Hexagonal MgNi2Ga from first principles

MgNi2Ga was derived from SrNi2Ga (P63/mmc) by replacing Sr by Mg.

The geometry is from r2SCAN (500 eV cutoff) under symmetry constraints. Values from the hybrid HSE06 and PBEsol follow a separate relaxation.

Computing times, on virtual CPUs of a shared AMD EPYC server
Method | k-points | One run
r2SCAN | 10×10×4 | 50 s on 1 CPU
PBEsol | 10×10×4 | 36 s on 1 CPU
r2SCAN+rVV10 | 10×10×4 | 39 s on 1 CPU
HSE06 | 8×8×3 | 98 s on 4 CPUs
One run is the wall time to compute the 8-atom cell from scratch, at fixed geometry with those k-points, plus any analysis of its bands, orbitals and charges, which differs between methods.

The cell's proportions changed by 29% as it relaxed. The properties listed below are for a state with no moment on Ni. The resistivity is only the part that phonons cause in a perfect, ordered crystal, by the Boltzmann equation with harmonic phonons and no thermal expansion. In tests, half of 74 compounds measured 1.1 to 2 times r2SCAN's value, or 1.2 to 2.1 times PBEsol's, in part from their defects. A quarter measured more, carbides often several times as much, and a few about a third less than was computed. The mean over directions is the inverse of the mean conductivity, and is near a polycrystal's value. HSE06 tends to make a metal's bands too wide and its moments too large, so a GGA is often nearer to measurement.

data_MgNi2Ga
_symmetry_space_group_name_H-M 'P63/mmc'
_symmetry_Int_Tables_number 194
_cell_length_a 4.027
_cell_length_b 4.027
_cell_length_c 7.856
_cell_angle_alpha 90
_cell_angle_beta 90
_cell_angle_gamma 120
loop_
_atom_site_label
_atom_site_fract_x
_atom_site_fract_y
_atom_site_fract_z
Ni1 0.6667 0.3333 0.0759
Ga1 0 0 0
Mg1 0.3333 0.6667 0.25

Method | Formation energy (eV/atom) | Volume per atom (Å³) | Resistivity from phonons at 300 K (mean over directions), in μΩ cm | Bulk modulus (GPa)
r2SCAN | −0.272 | 13.79 | 10.9 | n/a
HSE06 | −0.310 | 13.92 | n/a | n/a
PBEsol | −0.307 | 13.66 | 10.0 | 104

It has no band gap in r2SCAN. It has none in HSE06 either.

At 0 K, r2SCAN finds no imaginary vibration in a supercell of 256 atoms.